Relaxed structures: Y2RuNiZn

Biaxial strain was applied to Y2RuNiZn in the (001) plane. Positive strain is tensile. Indices refer to the conventional cell of the ordered crystal (Imm2). The atoms and the rest of the lattice relaxed, so that the only stress is the imposed one.

Y2RuNiZn (Imm2), relaxed in PBEsol:
{"group": "Imm2", "cell": {"a": 4.088, "b": 8.179, "c": 5.547}, "sites": [["Ni", "2a", 0, 0, 0.7392], ["Ru", "2a", 0, 0, 0.2896], ["Y", "4d", 0, 0.294, 0.9978], ["Zn", "2b", 0, 0.5, 0.5011]]}

Y2RuNiZn (Imm2), relaxed in r2SCAN+rVV10:
{"group": "Imm2", "cell": {"a": 4.1, "b": 8.225, "c": 5.59}, "sites": [["Ni", "2a", 0, 0, 0.7385], ["Ru", "2a", 0, 0, 0.2911], ["Y", "4d", 0, 0.2938, 0.9972], ["Zn", "2b", 0, 0.5, 0.5015]]}

Y2RuNiZn (Imm2), relaxed in HSE06:
{"group": "Imm2", "cell": {"a": 4.076, "b": 8.224, "c": 5.713}, "sites": [["Ni", "2a", 0, 0, 0.7405], ["Ru", "2a", 0, 0, 0.2858], ["Y", "4d", 0, 0.2952, 0.9969], ["Zn", "2b", 0, 0.5, 0.5054]]}

Y2RuNiZn (Imm2), -2% biaxial strain in the (001) plane, relaxed in r2SCAN:
{"group": "Imm2", "cell": {"a": 4.031, "b": 8.096, "c": 5.722}, "sites": [["Ni", "2a", 0, 0, 0.738], ["Ru", "2a", 0, 0, 0.2872], ["Y", "4d", 0, 0.2938, 0.9999], ["Zn", "2b", 0, 0.5, 0.5004]]}

Y2RuNiZn (Imm2), -2% biaxial strain in the (001) plane, relaxed in PBEsol:
{"group": "Imm2", "cell": {"a": 4.006, "b": 8.016, "c": 5.654}, "sites": [["Ni", "2a", 0, 0, 0.738], ["Ru", "2a", 0, 0, 0.2873], ["Y", "4d", 0, 0.2937, 0.0002], ["Zn", "2b", 0, 0.5, 0.4997]]}

Y2RuNiZn (Imm2), -2% biaxial strain in the (001) plane, relaxed in r2SCAN+rVV10:
{"group": "Imm2", "cell": {"a": 4.018, "b": 8.06, "c": 5.699}, "sites": [["Ni", "2a", 0, 0, 0.7385], ["Ru", "2a", 0, 0, 0.2867], ["Y", "4d", 0, 0.2938, 0.0003], ["Zn", "2b", 0, 0.5, 0.4998]]}

Y2RuNiZn (Imm2), -2% biaxial strain in the (001) plane, relaxed in HSE06:
{"group": "Imm2", "cell": {"a": 3.994, "b": 8.059, "c": 5.815}, "sites": [["Ni", "2a", 0, 0, 0.7402], ["Ru", "2a", 0, 0, 0.2823], ["Y", "4d", 0, 0.2952, 0.9997], ["Zn", "2b", 0, 0.5, 0.5035]]}

Y2RuNiZn (Imm2), -1% biaxial strain in the (001) plane, relaxed in r2SCAN:
{"group": "Imm2", "cell": {"a": 4.072, "b": 8.179, "c": 5.668}, "sites": [["Ni", "2a", 0, 0, 0.7379], ["Ru", "2a", 0, 0, 0.2894], ["Y", "4d", 0, 0.2938, 0.9984], ["Zn", "2b", 0, 0.5, 0.5014]]}

Y2RuNiZn (Imm2), -1% biaxial strain in the (001) plane, relaxed in PBEsol:
{"group": "Imm2", "cell": {"a": 4.047, "b": 8.098, "c": 5.6}, "sites": [["Ni", "2a", 0, 0, 0.7385], ["Ru", "2a", 0, 0, 0.2885], ["Y", "4d", 0, 0.2938, 0.999], ["Zn", "2b", 0, 0.5, 0.5005]]}

Y2RuNiZn (Imm2), -1% biaxial strain in the (001) plane, relaxed in r2SCAN+rVV10:
{"group": "Imm2", "cell": {"a": 4.059, "b": 8.143, "c": 5.644}, "sites": [["Ni", "2a", 0, 0, 0.7385], ["Ru", "2a", 0, 0, 0.2888], ["Y", "4d", 0, 0.2938, 0.9988], ["Zn", "2b", 0, 0.5, 0.5007]]}

Y2RuNiZn (Imm2), -1% biaxial strain in the (001) plane, relaxed in HSE06:
{"group": "Imm2", "cell": {"a": 4.035, "b": 8.142, "c": 5.763}, "sites": [["Ni", "2a", 0, 0, 0.7404], ["Ru", "2a", 0, 0, 0.284], ["Y", "4d", 0, 0.2951, 0.9983], ["Zn", "2b", 0, 0.5, 0.5044]]}

Y2RuNiZn (Imm2), +1% biaxial strain in the (001) plane, relaxed in r2SCAN:
{"group": "Imm2", "cell": {"a": 4.155, "b": 8.344, "c": 5.559}, "sites": [["Ni", "2a", 0, 0, 0.7379], ["Ru", "2a", 0, 0, 0.2943], ["Y", "4d", 0, 0.2938, 0.9952], ["Zn", "2b", 0, 0.5, 0.5028]]}

Y2RuNiZn (Imm2), +1% biaxial strain in the (001) plane, relaxed in PBEsol:
{"group": "Imm2", "cell": {"a": 4.129, "b": 8.261, "c": 5.493}, "sites": [["Ni", "2a", 0, 0, 0.7399], ["Ru", "2a", 0, 0, 0.2908], ["Y", "4d", 0, 0.2943, 0.9966], ["Zn", "2b", 0, 0.5, 0.5017]]}

Y2RuNiZn (Imm2), +1% biaxial strain in the (001) plane, relaxed in r2SCAN+rVV10:
{"group": "Imm2", "cell": {"a": 4.141, "b": 8.307, "c": 5.535}, "sites": [["Ni", "2a", 0, 0, 0.7388], ["Ru", "2a", 0, 0, 0.2936], ["Y", "4d", 0, 0.2938, 0.9955], ["Zn", "2b", 0, 0.5, 0.5021]]}

Y2RuNiZn (Imm2), +1% biaxial strain in the (001) plane, relaxed in HSE06:
{"group": "Imm2", "cell": {"a": 4.117, "b": 8.306, "c": 5.662}, "sites": [["Ni", "2a", 0, 0, 0.7405], ["Ru", "2a", 0, 0, 0.2881], ["Y", "4d", 0, 0.2952, 0.9953], ["Zn", "2b", 0, 0.5, 0.5062]]}

Y2RuNiZn (Imm2), +2% biaxial strain in the (001) plane, relaxed in r2SCAN:
{"group": "Imm2", "cell": {"a": 4.196, "b": 8.427, "c": 5.506}, "sites": [["Ni", "2a", 0, 0, 0.7385], ["Ru", "2a", 0, 0, 0.2967], ["Y", "4d", 0, 0.294, 0.9936], ["Zn", "2b", 0, 0.5, 0.5032]]}

Y2RuNiZn (Imm2), +2% biaxial strain in the (001) plane, relaxed in PBEsol:
{"group": "Imm2", "cell": {"a": 4.17, "b": 8.343, "c": 5.441}, "sites": [["Ni", "2a", 0, 0, 0.7408], ["Ru", "2a", 0, 0, 0.2918], ["Y", "4d", 0, 0.2947, 0.9954], ["Zn", "2b", 0, 0.5, 0.5022]]}

Y2RuNiZn (Imm2), +2% biaxial strain in the (001) plane, relaxed in r2SCAN+rVV10:
{"group": "Imm2", "cell": {"a": 4.182, "b": 8.389, "c": 5.481}, "sites": [["Ni", "2a", 0, 0, 0.7395], ["Ru", "2a", 0, 0, 0.296], ["Y", "4d", 0, 0.2939, 0.9938], ["Zn", "2b", 0, 0.5, 0.5024]]}

Y2RuNiZn (Imm2), +2% biaxial strain in the (001) plane, relaxed in HSE06:
{"group": "Imm2", "cell": {"a": 4.157, "b": 8.388, "c": 5.608}, "sites": [["Ni", "2a", 0, 0, 0.7404], ["Ru", "2a", 0, 0, 0.2916], ["Y", "4d", 0, 0.2951, 0.9934], ["Zn", "2b", 0, 0.5, 0.5066]]}

Y2RuNiZn (Imm2), +2% biaxial strain in the (001) plane, other dimensions held, relaxed in r2SCAN:
{"group": "Imm2", "cell": {"a": 4.196, "b": 8.427, "c": 5.613}, "sites": [["Ni", "2a", 0, 0, 0.7355], ["Ru", "2a", 0, 0, 0.2968], ["Y", "4d", 0, 0.2936, 0.9942], ["Zn", "2b", 0, 0.5, 0.5048]]}

Y2RuNiZn (Imm2), +2% biaxial strain in the (001) plane, other dimensions held, relaxed in PBEsol:
{"group": "Imm2", "cell": {"a": 4.17, "b": 8.343, "c": 5.547}, "sites": [["Ni", "2a", 0, 0, 0.7381], ["Ru", "2a", 0, 0, 0.2923], ["Y", "4d", 0, 0.2943, 0.9958], ["Zn", "2b", 0, 0.5, 0.5035]]}

Y2RuNiZn (Imm2), +2% biaxial strain in the (001) plane, other dimensions held, relaxed in r2SCAN+rVV10:
{"group": "Imm2", "cell": {"a": 4.182, "b": 8.389, "c": 5.59}, "sites": [["Ni", "2a", 0, 0, 0.7365], ["Ru", "2a", 0, 0, 0.2959], ["Y", "4d", 0, 0.2936, 0.9946], ["Zn", "2b", 0, 0.5, 0.5039]]}

Y2RuNiZn (Imm2), +2% biaxial strain in the (001) plane, other dimensions held, relaxed in HSE06:
{"group": "Imm2", "cell": {"a": 4.157, "b": 8.388, "c": 5.713}, "sites": [["Ni", "2a", 0, 0, 0.7387], ["Ru", "2a", 0, 0, 0.2903], ["Y", "4d", 0, 0.2951, 0.9942], ["Zn", "2b", 0, 0.5, 0.5082]]}
